Relaxed structures: TiMoSi2

The amount of Zr in TiMoSi2 was varied, by putting it in place of one Ti atom in cells of 32 and 16 atoms. In each cell the atoms and the lattice relaxed.

TiMoSi2 (Pmn21), relaxed in LDA (GPAW):
{"group": "Pmn2_1", "cell": {"a": 3.88, "b": 5.989, "c": 4.797}, "sites": [["Mo", "2a", 0, 0.5724, 0.1411], ["Si", "2a", 0, 0.2161, 0.851], ["Si", "2a", 0, 0.6969, 0.6488], ["Ti", "2a", 0, 0.0717, 0.3591]]}

Zr substituting for Ti in TiMoSi2 (Pmn21), 12.5% Zr, relaxed in r2SCAN (VASP):
32
Lattice="7.9118 0 0 -3.9559 -6.0739 -4.8443 3.9559 6.0971 -4.8738" pbc="T T T"
Si 2 -1.369 -8.008
Si 5.912 -1.369 -8.008
Ti 3.956 0.448 -7.988
Zr 7.912 0.458 -7.975
Mo -1.978 -3.472 -6.598
Mo 1.978 -3.472 -6.598
Si 0 -1.9 -6.558
Si 3.956 -1.858 -6.565
Mo 1.99 2.624 -6.596
Mo 5.922 2.624 -6.596
Si 0 -4.716 -5.574
Si 3.956 -4.693 -5.61
Si 3.956 1.347 -5.578
Ti 1.968 -0.427 -5.541
Ti 5.944 -0.427 -5.541
Si 7.912 1.384 -5.524
Si -1.951 -4.158 -4.15
Si 1.951 -4.158 -4.15
Mo 0 -2.578 -4.156
Mo 3.956 -2.579 -4.175
Mo 3.956 3.478 -4.176
Mo 7.912 3.496 -4.175
Si 1.986 1.878 -4.146
Si 5.926 1.878 -4.146
Si 1.979 -1.345 -3.135
Si 5.932 -1.345 -3.135
Ti 3.956 0.425 -3.123
Ti 7.912 0.426 -3.124
Si 0 -1.852 -1.693
Si 3.956 -1.885 -1.711
Ti 1.994 -0.417 -0.69
Ti 5.918 -0.417 -0.69

Zr substituting for Ti in TiMoSi2 (Pmn21), 12.5% Zr, relaxed in PBEsol (VASP):
32
Lattice="7.8941 0 0 -3.9471 -6.018 -4.8284 3.9471 6.0412 -4.858" pbc="T T T"
Si 1.995 -1.342 -7.992
Si 5.899 -1.342 -7.992
Ti 3.947 0.449 -7.965
Zr 7.894 0.457 -7.95
Mo -1.977 -3.437 -6.572
Mo 1.977 -3.437 -6.572
Mo 1.989 2.603 -6.57
Mo 5.905 2.603 -6.57
Si 0 -1.878 -6.531
Si 3.947 -1.821 -6.534
Si 0 -4.684 -5.567
Si 3.947 -4.67 -5.6
Si 3.947 1.311 -5.568
Ti 1.954 -0.427 -5.525
Ti 5.94 -0.427 -5.525
Si 7.894 1.363 -5.516
Mo 3.947 -2.558 -4.158
Mo 3.947 3.44 -4.16
Mo 7.894 3.462 -4.157
Si -1.946 -4.13 -4.13
Si 1.946 -4.13 -4.13
Mo 0 -2.554 -4.137
Si 1.981 1.847 -4.125
Si 5.913 1.847 -4.125
Si 1.976 -1.316 -3.134
Si 5.918 -1.316 -3.134
Ti 3.947 0.424 -3.113
Ti 7.894 0.428 -3.117
Si 3.947 -1.858 -1.698
Si 0 -1.816 -1.679
Ti 1.992 -0.418 -0.687
Ti 5.902 -0.418 -0.687

Zr substituting for Ti in TiMoSi2 (Pmn21), 12.5% Zr, relaxed in LDA (CP2K):
32
Lattice="7.8089 0 0 -3.9044 -5.9954 -4.7929 3.9044 6.0179 -4.8215" pbc="T T T"
Si 1.976 -1.325 -7.932
Si 5.833 -1.325 -7.932
Ti 3.904 0.449 -7.902
Zr 7.809 0.457 -7.887
Mo -1.956 -3.425 -6.529
Mo 1.956 -3.425 -6.529
Si 0 -1.865 -6.483
Si 3.904 -1.807 -6.483
Mo 1.972 2.591 -6.526
Mo 5.837 2.591 -6.526
Si 3.904 -4.668 -5.56
Si 0 -4.679 -5.526
Ti 1.929 -0.428 -5.481
Ti 5.88 -0.428 -5.481
Si 3.904 1.286 -5.524
Si 7.809 1.347 -5.472
Si -1.922 -4.12 -4.1
Si 1.922 -4.12 -4.1
Mo 3.904 -2.551 -4.132
Mo 0 -2.541 -4.111
Si 1.961 1.833 -4.094
Si 5.848 1.833 -4.094
Mo 3.904 3.428 -4.134
Mo 7.809 3.45 -4.132
Si 1.955 -1.297 -3.111
Si 5.853 -1.297 -3.111
Ti 3.904 0.423 -3.085
Ti 7.809 0.429 -3.091
Si 0 -1.797 -1.665
Si 3.904 -1.849 -1.686
Ti 1.974 -0.418 -0.678
Ti 5.835 -0.418 -0.678

Zr substituting for Ti in TiMoSi2 (Pmn21), 25% Zr, relaxed in r2SCAN (VASP):
16
Lattice="-3.965 0.0215 -4.8798 3.965 0.0215 -4.8798 3.965 -6.1257 0.0273" pbc="T T T"
Zr 3.965 -5.66 -7.989
Si 2.013 -1.366 -8.033
Mo 2.003 -3.47 -6.61
Si 0 -1.912 -6.578
Si 0 -4.703 -5.635
Ti -1.973 -0.408 -5.566
Ti 1.973 -0.408 -5.566
Si 3.965 -4.737 -5.52
Si 1.999 -4.18 -4.158
Si 5.931 -4.18 -4.158
Mo 0 -2.602 -4.187
Mo 3.965 -2.599 -4.164
Si 1.952 -1.387 -3.154
Ti 3.965 -5.693 -3.111
Mo 1.962 -3.492 -1.73
Si 0 -1.865 -1.7

Zr substituting for Ti in TiMoSi2 (Pmn21), 25% Zr, relaxed in PBEsol (VASP):
16
Lattice="-3.9561 0.0213 -4.8628 3.9561 0.0213 -4.8628 3.9561 -6.0709 0.0271" pbc="T T T"
Zr 3.956 -5.607 -7.963
Si 2.011 -1.339 -8.016
Mo 1.999 -3.437 -6.583
Si 0 -1.884 -6.548
Si 0 -4.677 -5.625
Si 3.956 -4.707 -5.51
Ti -1.966 -0.408 -5.548
Ti 1.966 -0.408 -5.548
Mo 0 -2.582 -4.17
Si 1.996 -4.154 -4.136
Si 5.916 -4.154 -4.136
Mo 3.956 -2.577 -4.145
Si 1.946 -1.361 -3.153
Ti 3.956 -5.638 -3.104
Mo 1.957 -3.458 -1.72
Si 0 -1.835 -1.684

Zr substituting for Ti in TiMoSi2 (Pmn21), 25% Zr, relaxed in LDA (GPAW):
16
Lattice="-3.9076 0.0215 -4.8355 3.9076 0.0215 -4.8355 3.9076 -6.0572 0.0273" pbc="T T T"
Si 1.988 -1.323 -7.97
Zr 3.908 -5.592 -7.915
Mo 1.982 -3.428 -6.552
Si 0 -1.87 -6.513
Si 0 -4.677 -5.594
Si 3.908 -4.714 -5.475
Ti -1.943 -0.408 -5.511
Ti 1.943 -0.408 -5.511
Mo 0 -2.578 -4.155
Si 1.971 -4.155 -4.113
Si 5.844 -4.155 -4.113
Mo 3.908 -2.572 -4.126
Ti 3.908 -5.622 -3.08
Si 1.92 -1.345 -3.135
Mo 1.925 -3.449 -1.717
Si 0 -1.815 -1.672
